Monoclinic Ni7AuAl4 from first principles

Ni7AuAl4 was derived from Pt2Al (Pnma) by replacing 87.5% of the Pt by Ni in an ordered pattern, then replacing Pt by Au.

How was it computed?
We optimised the atoms and lattice with plane-wave r2SCAN in our DFT code, keeping the symmetry. For comparison we relaxed it with the hybrid HSE06 (our DFT code) and the machine-learned potential MACE-MPA-0.

Computing times, on virtual CPUs of a shared AMD EPYC server
Method | k-points | One run
r2SCAN (our DFT code) | 6×8×4 | 1.9 min on 1 CPU
r2SCAN (VASP) | 6×8×4 | not given
rMS-RPBEl (VASP) | 6×8×4 | not given
r2SCAN+rVV10 (our DFT code) | 6×8×4 | 83 s on 1 CPU
HISS (our DFT code) | 6×8×4 | 1.8 min on 6 CPUs
HSE06 (our DFT code) | 6×8×4 | 95 s on 6 CPUs
MACE-MPA-0 | n/a | under 1 s on 1 CPU
One run is the wall time to compute the 12-atom cell from scratch, at fixed geometry with those k-points, plus any analysis of its bands, orbitals and charges, which differs between methods.

The properties listed below are for a state with no moment on Ni. HSE06 tends to make a metal's bands too wide and its moments too large, so a GGA is often nearer to measurement. The density of states is a broadened average over interpolated bands, and can be 20% or more from the value at the Fermi level itself.

Where are the atoms?
The crystal is monoclinic (Pm). Its primitive cell in extended XYZ format, in Å:
12
Lattice="5.0412 0 0.0724 0 3.7745 0 0.1059 0 7.4925" pbc="T T T"
Al 3.396 0.944 2.971
Al 1.613 2.831 4.439
Al 4.396 2.831 6.903
Al 0.88 0.944 0.779
Au 2.997 0.944 5.546
Ni 2.164 2.831 2.023
Ni 4.695 2.831 1.825
Ni 0.474 0.944 5.771
Ni 3.33 0.944 0.633
Ni 1.856 2.831 7.029
Ni 4.321 2.831 4.289
Ni 0.761 0.944 3.181

What does the calculation predict?
Property | Method and value
Formation energy (eV/atom) | r2SCAN gives −0.459, HSE06 gives −0.491, MACE-MPA-0 gives −0.472
Volume per atom (Å³) | r2SCAN gives 11.88, HSE06 gives 11.88, MACE-MPA-0 gives 12.19
Bulk modulus (GPa) | MACE-MPA-0 gives 166
Density of states within 0.4 eV of E_F (states/eV per atom) | r2SCAN gives 0.53, HSE06 gives 0.33

It has no band gap in r2SCAN, and the states at the Fermi level are mainly Ni d. It has none in HISS or HSE06 either. The force field EAM disagrees on the bulk modulus, giving 69 GPa.

What is known of its stability?
At 0 K, MACE-MPA-0 finds no imaginary vibration in a supercell of 48 atoms.